Relaxed structures: Na3HF2

In Na3HF2, every Na atom was replaced by Li or K. Each began in the structure of Na3HF2, and the atoms and the lattice relaxed within its symmetry.

Na3HF2 (Immm), relaxed in r2SCAN+D3(BJ)-ATM (our DFT code):
{"group": "Immm", "cell": {"a": 3.271, "b": 4.615, "c": 9.81}, "sites": [["F", "4j", 0, 0.5, 0.3331], ["H", "2d", 0, 0.5, 0], ["Na", "2a", 0, 0, 0], ["Na", "4i", 0, 0, 0.3299]]}

Li3HF2 (Immm), relaxed in PBEsol (VASP):
{"group": "Immm", "cell": {"a": 2.827, "b": 4.007, "c": 8.507}, "sites": [["F", "4j", 0, 0.5, 0.3334], ["H", "2d", 0, 0.5, 0], ["Li", "2a", 0, 0, 0], ["Li", "4i", 0, 0, 0.3318]]}

K3HF2 (Immm), relaxed in PBEsol (VASP):
{"group": "Immm", "cell": {"a": 3.809, "b": 5.378, "c": 11.438}, "sites": [["F", "4j", 0, 0.5, 0.3336], ["H", "2d", 0, 0.5, 0], ["K", "2a", 0, 0, 0], ["K", "4i", 0, 0, 0.3271]]}

K3HF2 (Immm), relaxed in r2SCAN+D3(BJ)-ATM (our DFT code):
{"group": "Immm", "cell": {"a": 3.802, "b": 5.365, "c": 11.411}, "sites": [["F", "4j", 0, 0.5, 0.3339], ["H", "2d", 0, 0.5, 0], ["K", "2a", 0, 0, 0], ["K", "4i", 0, 0, 0.3265]]}
